Relaxed structures: TiNiGeSi

In TiNiGeSi, every Ni atom was replaced by Co, Pd or Pt. Each began in the structure of TiNiGeSi, and the atoms and the lattice relaxed within its symmetry.

TiNiGeSi (Pmn21), relaxed in optPBE-vdW (VASP):
{"group": "Pmn2_1", "cell": {"a": 3.873, "b": 5.738, "c": 5.131}, "sites": [["Ge", "2a", 0, 0.313, 0.1536], ["Ni", "2a", 0, 0.892, 0.8433], ["Si", "2a", 0, 0.8771, 0.3545], ["Ti", "2a", 0, 0.3784, 0.6486]]}

TiNiGeSi (Pmn21), relaxed in LDA (SIESTA):
{"group": "Pmn2_1", "cell": {"a": 3.816, "b": 5.523, "c": 5.002}, "sites": [["Ge", "2a", 0, 0.3019, 0.1485], ["Ni", "2a", 0, 0.8968, 0.8561], ["Si", "2a", 0, 0.8682, 0.3527], ["Ti", "2a", 0, 0.3873, 0.6427]]}

TiCoGeSi (Pmn21), relaxed in PBEsol (GPAW):
{"group": "Pmn2_1", "cell": {"a": 3.807, "b": 5.625, "c": 4.955}, "sites": [["Co", "2a", 0, 0.9119, 0.8596], ["Ge", "2a", 0, 0.282, 0.1527], ["Si", "2a", 0, 0.8547, 0.3437], ["Ti", "2a", 0, 0.4089, 0.6441]]}

TiCoGeSi (Pmn21), relaxed in optPBE-vdW (VASP):
{"group": "Pmn2_1", "cell": {"a": 3.828, "b": 5.766, "c": 5.03}, "sites": [["Co", "2a", 0, 0.9163, 0.862], ["Ge", "2a", 0, 0.2817, 0.1553], ["Si", "2a", 0, 0.8536, 0.3365], ["Ti", "2a", 0, 0.4103, 0.6461]]}

TiCoGeSi (Pmn21), relaxed in LDA (SIESTA):
{"group": "Pmn2_1", "cell": {"a": 3.777, "b": 5.588, "c": 4.921}, "sites": [["Co", "2a", 0, 0.9124, 0.8602], ["Ge", "2a", 0, 0.2838, 0.1523], ["Si", "2a", 0, 0.8564, 0.3432], ["Ti", "2a", 0, 0.4074, 0.6443]]}

TiPdGeSi (Pmn21), relaxed in PBEsol (GPAW):
{"group": "Pmn2_1", "cell": {"a": 3.994, "b": 5.795, "c": 5.13}, "sites": [["Ge", "2a", 0, 0.3136, 0.1501], ["Pd", "2a", 0, 0.9014, 0.8535], ["Si", "2a", 0, 0.8398, 0.3513], ["Ti", "2a", 0, 0.3978, 0.6451]]}

TiPdGeSi (Pmn21), relaxed in optPBE-vdW (VASP):
{"group": "Pmn2_1", "cell": {"a": 4.001, "b": 6.023, "c": 5.221}, "sites": [["Ge", "2a", 0, 0.326, 0.1555], ["Pd", "2a", 0, 0.899, 0.8427], ["Si", "2a", 0, 0.8456, 0.3504], ["Ti", "2a", 0, 0.3898, 0.6513]]}

TiPdGeSi (Pmn21), relaxed in LDA (SIESTA):
{"group": "Pmn2_1", "cell": {"a": 3.969, "b": 5.747, "c": 5.1}, "sites": [["Ge", "2a", 0, 0.317, 0.1492], ["Pd", "2a", 0, 0.899, 0.8539], ["Si", "2a", 0, 0.8428, 0.3519], ["Ti", "2a", 0, 0.3945, 0.645]]}

TiPtGeSi (Pmn21), relaxed in r2SCAN (VASP):
{"group": "Pmn2_1", "cell": {"a": 3.98, "b": 6.031, "c": 5.259}, "sites": [["Ge", "2a", 0, 0.3565, 0.1602], ["Pt", "2a", 0, 0.868, 0.8196], ["Si", "2a", 0, 0.8978, 0.3572], ["Ti", "2a", 0, 0.3556, 0.663]]}

TiPtGeSi (Pmn21), relaxed in PBEsol (GPAW):
{"group": "Pmn2_1", "cell": {"a": 4.053, "b": 5.744, "c": 5.189}, "sites": [["Ge", "2a", 0, 0.3369, 0.1506], ["Pt", "2a", 0, 0.8783, 0.8396], ["Si", "2a", 0, 0.8727, 0.3585], ["Ti", "2a", 0, 0.3748, 0.6513]]}

TiPtGeSi (Pmn21), relaxed in optPBE-vdW (VASP):
{"group": "Pmn2_1", "cell": {"a": 4.022, "b": 6.103, "c": 5.304}, "sites": [["Ge", "2a", 0, 0.3626, 0.1613], ["Pt", "2a", 0, 0.8664, 0.8195], ["Si", "2a", 0, 0.8998, 0.355], ["Ti", "2a", 0, 0.3522, 0.6642]]}

TiPtGeSi (Pmn21), relaxed in LDA (SIESTA):
{"group": "Pmn2_1", "cell": {"a": 4.031, "b": 5.723, "c": 5.161}, "sites": [["Ge", "2a", 0, 0.3443, 0.1497], ["Pt", "2a", 0, 0.8743, 0.8388], ["Si", "2a", 0, 0.8794, 0.36], ["Ti", "2a", 0, 0.3684, 0.6515]]}

TiPdGeSi (Pmn21), held on the lattice of TiNiGeSi, relaxed in r2SCAN (VASP):
{"group": "Pmn2_1", "cell": {"a": 3.824, "b": 5.64, "c": 5.05}, "sites": [["Ge", "2a", 0, 0.3084, 0.1458], ["Pd", "2a", 0, 0.9042, 0.8615], ["Si", "2a", 0, 0.8302, 0.3529], ["Ti", "2a", 0, 0.402, 0.6398]]}

TiPdGeSi (Pmn21), held on the lattice of TiNiGeSi, relaxed in PBEsol (GPAW):
{"group": "Pmn2_1", "cell": {"a": 3.845, "b": 5.559, "c": 5.038}, "sites": [["Ge", "2a", 0, 0.3115, 0.1457], ["Pd", "2a", 0, 0.8999, 0.8612], ["Si", "2a", 0, 0.8338, 0.3532], ["Ti", "2a", 0, 0.3994, 0.6399]]}

TiPdGeSi (Pmn21), held on the lattice of TiNiGeSi, relaxed in optPBE-vdW (VASP):
{"group": "Pmn2_1", "cell": {"a": 3.874, "b": 5.738, "c": 5.13}, "sites": [["Ge", "2a", 0, 0.3164, 0.1482], ["Pd", "2a", 0, 0.9012, 0.8571], ["Si", "2a", 0, 0.8347, 0.3517], ["Ti", "2a", 0, 0.397, 0.643]]}

TiPdGeSi (Pmn21), held on the lattice of TiNiGeSi, relaxed in LDA (SIESTA):
{"group": "Pmn2_1", "cell": {"a": 3.816, "b": 5.523, "c": 5.003}, "sites": [["Ge", "2a", 0, 0.3143, 0.1452], ["Pd", "2a", 0, 0.8991, 0.8614], ["Si", "2a", 0, 0.8351, 0.3532], ["Ti", "2a", 0, 0.3975, 0.6402]]}
